In6PAs3Sb2 (Cm)

The starting structure is that of InSb (Cmcm), with 1/2 of the Sb replaced by As and 1/6 of the Sb replaced by P in one ordered arrangement.

The geometry is from PBEsol (420 eV cutoff) under symmetry constraints. Values from the machine-learned potential PET-OMAD-S and r2SCAN+D3(BJ)-ATM follow a separate relaxation.

Computing times, on virtual CPUs of a shared Intel Xeon (Granite Rapids) server
Method | k-points | One run
PBEsol | 7×7×2 | 4.7 min on 1 CPU
r2SCAN+D3(BJ)-ATM | 7×7×2 | 2.1 min on 2 CPUs
PET-OMAD-S | n/a | under 1 s on 1 CPU
One run is the wall time to compute the 12-atom cell from scratch, at fixed geometry with those k-points, plus any analysis of its bands, orbitals and charges, which differs between methods.

The density of states is a broadened average over interpolated bands, and can be 20% or more from the value at the Fermi level itself. The formation energy's elemental references include orthorhombic P.

The crystal is monoclinic (Cm). Its primitive cell in extended XYZ format, in Å:
12
Lattice="2.934 2.8699 0.0275 2.934 -2.8699 0.0275 -0.1719 0 -17.3563" pbc="T T T"
P 0.407 0 -1.153
As 3.144 0 -13.245
As 2.611 0 -4.075
As 5.256 0 -16.246
In 0.155 0 -13.307
In 5.596 0 -3.89
In 2.494 0 -10.569
In 3.35 0 -1.373
In 3.219 0 -6.741
In 2.239 0 -15.901
Sb 5.434 0 -10.014
Sb 0.272 0 -7.296

Property | PBEsol | PET-OMAD-S | r2SCAN+D3(BJ)-ATM
Formation energy (eV/atom) | −0.015 | −0.017 | −0.085
Volume per atom (Å³) | 24.36 | 24.38 | 24.79
Density of states within 0.4 eV of E_F (states/eV per atom) | 0.35 | n/a | 0.33

It has no band gap in PBEsol.

At 0 K, PET-OMAD-S finds a vibration that is very soft or unstable.